Relaxed structures: Nb4Rh4As3P

In Nb4Rh4As3P, every Nb atom was replaced by Ti, V or Ta. Each began in the structure of Nb4Rh4As3P, and the atoms and the lattice relaxed within its symmetry.

Nb4Rh4As3P (Pm), relaxed in HSE06:
{"group": "Pm", "cell": {"a": 6.437, "b": 3.801, "c": 7.296, "beta": 90.01}, "sites": [["As", "1a", 0.7702, 0, 0.3716], ["As", "1b", 0.2289, 0.5, 0.6317], ["As", "1b", 0.7344, 0.5, 0.8736], ["Nb", "1a", 0.0365, 0, 0.8383], ["Nb", "1a", 0.5257, 0, 0.6634], ["Nb", "1b", 0.4704, 0.5, 0.3345], ["Nb", "1b", 0.9725, 0.5, 0.1657], ["P", "1a", 0.2644, 0, 0.1216], ["Rh", "1a", 0.1594, 0, 0.421], ["Rh", "1a", 0.6381, 0, 0.0608], ["Rh", "1b", 0.3498, 0.5, 0.955], ["Rh", "1b", 0.8497, 0.5, 0.563]]}

Ti4Rh4As3P (Pm), relaxed in PBEsol:
{"group": "Pm", "cell": {"a": 6.275, "b": 3.758, "c": 7.306, "beta": 90.33}, "sites": [["As", "1a", 0.2502, 0, 0.3746], ["As", "1a", 0.7495, 0, 0.1227], ["As", "1b", 0.7497, 0.5, 0.6229], ["P", "1b", 0.2525, 0.5, 0.8794], ["Rh", "1a", 0.3485, 0, 0.0516], ["Rh", "1a", 0.8603, 0, 0.4383], ["Rh", "1b", 0.1487, 0.5, 0.576], ["Rh", "1b", 0.6346, 0.5, 0.9353], ["Ti", "1a", 0.4652, 0, 0.6839], ["Ti", "1a", 0.9754, 0, 0.8225], ["Ti", "1b", 0.0346, 0.5, 0.1758], ["Ti", "1b", 0.5306, 0.5, 0.3169]]}

Ti4Rh4As3P (Pm), relaxed in HSE06:
{"group": "Pm", "cell": {"a": 6.312, "b": 3.748, "c": 7.298, "beta": 90.28}, "sites": [["As", "1a", 0.2499, 0, 0.3749], ["As", "1a", 0.7498, 0, 0.122], ["As", "1b", 0.7495, 0.5, 0.622], ["P", "1b", 0.2521, 0.5, 0.8806], ["Rh", "1a", 0.3491, 0, 0.0528], ["Rh", "1a", 0.8611, 0, 0.4364], ["Rh", "1b", 0.1486, 0.5, 0.5785], ["Rh", "1b", 0.6345, 0.5, 0.9338], ["Ti", "1a", 0.4655, 0, 0.6837], ["Ti", "1a", 0.9767, 0, 0.8231], ["Ti", "1b", 0.0337, 0.5, 0.175], ["Ti", "1b", 0.5297, 0.5, 0.3171]]}

V4Rh4As3P (Pm), spin-polarized, relaxed in PBEsol:
{"group": "Pm", "cell": {"a": 6.029, "b": 3.814, "c": 7.153, "beta": 90.2}, "sites": [["As", "1a", 0.2578, 0, 0.3796], ["As", "1a", 0.7577, 0, 0.1185], ["As", "1b", 0.7412, 0.5, 0.6179], ["P", "1b", 0.2448, 0.5, 0.884], ["Rh", "1a", 0.3491, 0, 0.0538], ["Rh", "1a", 0.8586, 0, 0.4373], ["Rh", "1b", 0.1481, 0.5, 0.5777], ["Rh", "1b", 0.636, 0.5, 0.9347], ["V", "1a", 0.4648, 0, 0.6823], ["V", "1a", 0.9765, 0, 0.8253], ["V", "1b", 0.0372, 0.5, 0.1712], ["V", "1b", 0.5283, 0.5, 0.3177]]}

V4Rh4As3P (Pm), spin-polarized, relaxed in HSE06 (doubtful):
{"group": "Pm", "cell": {"a": 6.186, "b": 3.843, "c": 7.245, "beta": 90.16}, "sites": [["As", "1a", 0.2448, 0, 0.3763], ["As", "1a", 0.7495, 0, 0.1226], ["As", "1b", 0.7522, 0.5, 0.621], ["P", "1b", 0.2713, 0.5, 0.8762], ["Rh", "1a", 0.3354, 0, 0.0428], ["Rh", "1a", 0.8502, 0, 0.443], ["Rh", "1b", 0.1544, 0.5, 0.5824], ["Rh", "1b", 0.6422, 0.5, 0.9373], ["V", "1a", 0.4635, 0, 0.6825], ["V", "1a", 0.972, 0, 0.8218], ["V", "1b", 0.0371, 0.5, 0.1797], ["V", "1b", 0.5273, 0.5, 0.3144]]}

Ta4Rh4As3P (Pm), relaxed in PBEsol:
{"group": "Pm", "cell": {"a": 6.315, "b": 3.845, "c": 7.304, "beta": 90.18}, "sites": [["As", "1a", 0.7661, 0, 0.3735], ["As", "1b", 0.2339, 0.5, 0.6299], ["As", "1b", 0.738, 0.5, 0.8751], ["P", "1a", 0.261, 0, 0.1203], ["Rh", "1a", 0.1603, 0, 0.4205], ["Rh", "1a", 0.638, 0, 0.0631], ["Rh", "1b", 0.3484, 0.5, 0.9518], ["Rh", "1b", 0.8493, 0.5, 0.5633], ["Ta", "1a", 0.0351, 0, 0.8358], ["Ta", "1a", 0.5276, 0, 0.6695], ["Ta", "1b", 0.4685, 0.5, 0.3285], ["Ta", "1b", 0.9737, 0.5, 0.1687]]}

Ta4Rh4As3P (Pm), relaxed in HSE06:
{"group": "Pm", "cell": {"a": 6.413, "b": 3.795, "c": 7.328, "beta": 90.23}, "sites": [["As", "1a", 0.7734, 0, 0.3715], ["As", "1b", 0.226, 0.5, 0.6318], ["As", "1b", 0.7343, 0.5, 0.8748], ["P", "1a", 0.2637, 0, 0.1201], ["Rh", "1a", 0.1651, 0, 0.4156], ["Rh", "1a", 0.6384, 0, 0.0626], ["Rh", "1b", 0.3498, 0.5, 0.9549], ["Rh", "1b", 0.8442, 0.5, 0.5674], ["Ta", "1a", 0.0362, 0, 0.838], ["Ta", "1a", 0.5236, 0, 0.6617], ["Ta", "1b", 0.4723, 0.5, 0.3357], ["Ta", "1b", 0.9731, 0.5, 0.1659]]}

V4Rh4As3P (Pm), held on the lattice of Nb4Rh4As3P, spin-polarized, relaxed in r2SCAN:
{"group": "Pm", "cell": {"a": 6.443, "b": 3.837, "c": 7.34, "beta": 90.03}, "sites": [["As", "1a", 0.7517, 0, 0.3751], ["As", "1b", 0.2452, 0.5, 0.6247], ["As", "1b", 0.752, 0.5, 0.8791], ["P", "1a", 0.2585, 0, 0.1213], ["Rh", "1a", 0.1529, 0, 0.4214], ["Rh", "1a", 0.6375, 0, 0.059], ["Rh", "1b", 0.3402, 0.5, 0.9533], ["Rh", "1b", 0.8528, 0.5, 0.5602], ["V", "1a", 0.0426, 0, 0.8304], ["V", "1a", 0.5254, 0, 0.6801], ["V", "1b", 0.4592, 0.5, 0.3201], ["V", "1b", 0.9818, 0.5, 0.1753]]}

V4Rh4As3P (Pm), held on the lattice of Nb4Rh4As3P, spin-polarized, relaxed in PBEsol:
{"group": "Pm", "cell": {"a": 6.333, "b": 3.854, "c": 7.289, "beta": 90.02}, "sites": [["As", "1a", 0.7449, 0, 0.3814], ["As", "1b", 0.2521, 0.5, 0.6214], ["As", "1b", 0.7541, 0.5, 0.881], ["P", "1a", 0.2503, 0, 0.1167], ["Rh", "1a", 0.1465, 0, 0.4191], ["Rh", "1a", 0.6341, 0, 0.0651], ["Rh", "1b", 0.3491, 0.5, 0.9484], ["Rh", "1b", 0.861, 0.5, 0.563], ["V", "1a", 0.0392, 0, 0.8343], ["V", "1a", 0.5261, 0, 0.6783], ["V", "1b", 0.4626, 0.5, 0.3215], ["V", "1b", 0.98, 0.5, 0.1698]]}

V4Rh4As3P (Pm), held on the lattice of Nb4Rh4As3P, spin-polarized, relaxed in HSE06 (doubtful):
{"group": "Pm", "cell": {"a": 6.438, "b": 3.802, "c": 7.293, "beta": 90.0}, "sites": [["As", "1a", 0.7551, 0, 0.3774], ["As", "1b", 0.2372, 0.5, 0.6237], ["As", "1b", 0.7435, 0.5, 0.8751], ["P", "1a", 0.2795, 0, 0.1283], ["Rh", "1a", 0.1502, 0, 0.4167], ["Rh", "1a", 0.6422, 0, 0.0614], ["Rh", "1b", 0.3333, 0.5, 0.956], ["Rh", "1b", 0.8552, 0.5, 0.5594], ["V", "1a", 0.0351, 0, 0.8221], ["V", "1a", 0.5239, 0, 0.6845], ["V", "1b", 0.4687, 0.5, 0.3166], ["V", "1b", 0.976, 0.5, 0.1788]]}
